Crystal record: HfPtSe4 (C2/m)

HfPtSe4 was modelled from TiPtSe4 (C2/m; itself made from PtSe2 by substitution) by replacing Ti by Hf.

PBE+D3(BJ): plane-wave DFT (VASP), gave the structure
r2SCAN: meta-GGA DFT (VASP), at the PBE+D3(BJ) geometry

Computing times, on virtual CPUs of a shared server
Method | k-points | One run
PBE+D3(BJ) (VASP) | 10×7×10 | 3 min on 4 CPUs
r2SCAN (VASP) | 10×7×10 | 3.5 min on 12 CPUs
One run is the wall time to compute the 6-atom cell from scratch, at fixed geometry with those k-points, plus any analysis of its bands, orbitals and charges, which differs between methods.

A machine-learned potential finds that this structure, once disturbed, distorts and gains at least 11 meV per atom. The density of states is a broadened average over interpolated bands, and can be 20% or more from the value at the Fermi level itself. The orbitals' densities at the program's own Fermi level add up to more than the PBE+D3(BJ) density of states. Two such values in three are over 10% too low, and some by half.

Monoclinic, C2/m (No. 12), with a = 13.195 Å, b = 3.713 Å, c = 6.119 Å, β = 114.6°
Hf 2d (0, 1/2, 1/2)
Se 4i (0.1323, 0, 0.449), 4i (0.3733, 0, 0.028)
Pt 2a (0, 0, 0)

Formation energy (eV/atom): PBE+D3(BJ) gives −0.754
Volume per atom (Å³): PBE+D3(BJ) gives 22.72
Density of states at E_F (states/eV per atom): PBE+D3(BJ) gives 0.14, r2SCAN gives 0.07

It has no band gap in PBE+D3(BJ), and the states at the Fermi level are mainly Se p and Pt d.